Tetragonal Sr2Ca2AsBiO from first principles

This crystal was built from Sr2Ca2SbBiO (I4mm) by replacing Sb by As.

The geometry is from HSE06 (VASP, 520 eV cutoff) under symmetry constraints. Single-point runs followed with LAK (VASP). Values from r2SCAN (VASP) and the machine-learned potential SevenNet-0+D3(BJ) follow a separate relaxation.

Computing times, on virtual CPUs of a shared AMD EPYC server
Method | k-points | One run
HSE06 (VASP) | 3×3×3 | 6.2 min on 8 CPUs
r2SCAN (VASP) | 5×5×5 | 4.9 min on 1 CPU
LAK (VASP) | 5×5×5 | 6.2 min on 1 CPU
DD-r2SCANH (VASP) | 3×3×3 | 1.9 min on 12 CPUs
SevenNet-0+D3(BJ) | n/a | under 1 s on 1 CPU
One run is the wall time to compute the 7-atom cell from scratch, at fixed geometry with those k-points, plus any analysis of its bands, orbitals and charges, which differs between methods. One run of DD-r2SCANH (VASP) leaves out the run for its permittivity. Semilocal runs correct the energies, forces and stresses of HSE06 (VASP) for a coarse k-mesh, and a single run's time leaves them out.

Spin-orbit coupling is left out of the properties listed below, though the crystal holds Bi. The HSE06 k-mesh is coarse, which can put its gap about 0.05 eV off.

The crystal is tetragonal (I4mm). Its primitive cell in fractional coordinates:
a, b, c = 4.719, 4.719, 9.078 Å; α, β, γ = 105.06°, 74.94°, 90°
O 0.1513 0.8487 0.6975
Ca 0.6581 0.8419 0.6837
Ca 0.1581 0.3419 0.6837
Sr 0.0009 0.9991 0.9981
Sr 0.3424 0.6576 0.3151
As 0.5338 0.4662 0.9325
Bi 0.7986 0.2014 0.4028

At 0 K, SevenNet-0+D3(BJ) finds no imaginary vibration in a supercell of 28 atoms.

Property | Method and value
Band gap (eV) | HSE06 gives 1.55, r2SCAN gives 1.28, LAK gives 1.22
Formation energy (eV/atom) | HSE06 gives −1.757, r2SCAN gives −1.878, SevenNet-0+D3(BJ) gives −1.714
Volume per atom (Å³) | HSE06 gives 26.85, r2SCAN gives 26.87, SevenNet-0+D3(BJ) gives 26.36
Bulk modulus (GPa) | SevenNet-0+D3(BJ) gives 44
Harmonic-mean electron mass (m_e) | r2SCAN gives 0.234

In HSE06 the valence edge is mainly Bi p. PBEsol in the program VASP disagrees on the band gap, giving 0.82 eV.